Computed properties of Sr4Au4AsP3 (Imm2)

This crystal was built from SrAuP (Cmc21) by replacing 25% of the P by As in an ordered pattern.

Structure relaxed by PBEsol in our DFT code. Also run on that structure: the hybrid HSE06 (our DFT code), r2SCAN (VASP) and the hybrid HISS (our DFT code).

Computing times, on virtual CPUs of a shared Intel Xeon server
Method | k-points | One run
PBEsol (our DFT code) | 5×5×5 | 2.9 min on 2 CPUs
r2SCAN (VASP) | 5×5×5 | not given
HSE06 (our DFT code) | 3×3×3 | 2.6 min on 2 CPUs
HISS (our DFT code) | 3×3×3 | 2.7 min on 2 CPUs
One run is the wall time to compute the 12-atom cell from scratch, at fixed geometry with those k-points, plus any analysis of its bands, orbitals and charges, which differs between methods.

The formation energy's elemental references include orthorhombic P. HISS is a doubly range-separated hybrid on PBE, with exact exchange only at middle range. A review of the runs doubts the band gap from PBEsol (our DFT code), as a threshold in the analysis may have set a very small gap to zero, or decided whether a gap counts as direct.

The crystal is orthorhombic (Imm2). Its primitive cell in POSCAR format:
Sr4Au4AsP3
1.0
5.9998 0 0
0 -7.7011 0
-2.9999 3.8505 -6.2829
As P Sr Au
1 3 4 4
Direct
0.4788 0.2221 0.9576
0.9788 0.714 0.9576
0.2265 0.4904 0.4529
0.7312 0.9951 0.4623
0.2268 0.0807 0.4536
0.7308 0.5847 0.4617
0.4788 0.6318 0.9576
0.9788 0.1201 0.9576
0.1017 0.5997 0.2034
0.6078 0.1056 0.2155
0.3499 0.8477 0.6997
0.8559 0.3539 0.7118

Property | Method and value
Band gap (eV) | PBEsol gives 0.00, HSE06 gives 0.58, r2SCAN gives 0.31, HISS gives 0.76
Formation energy (eV/atom) | PBEsol gives −0.819
Volume per atom (Å³) | PBEsol gives 24.19
Bulk modulus (GPa) | PBEsol gives 46
Harmonic-mean electron mass (m_e) | r2SCAN gives 0.347
Harmonic-mean hole mass (m_e) | r2SCAN gives 0.13
Shear modulus (GPa) | PBEsol gives 23
Debye temperature from elasticity (K) | PBEsol gives 201

It has no band gap in PBEsol.

At 0 K, PBEsol finds no imaginary vibration at the zone centre.